Relaxed structures: WMoO6

Hydrostatic pressure was applied to WMoO6. The atoms and the lattice relaxed at each pressure.

WMoO6 (P4/mmm), at 15 GPa, relaxed in PBEsol (GPAW):
{"group": "P4/mmm", "cell": {"a": 3.722, "c": 7.443}, "sites": [["Mo", "1b", 0, 0, 0.5], ["O", "2e", 0, 0.5, 0.5], ["O", "2f", 0, 0.5, 0], ["O", "2g", 0, 0, 0.2509], ["W", "1a", 0, 0, 0]]}
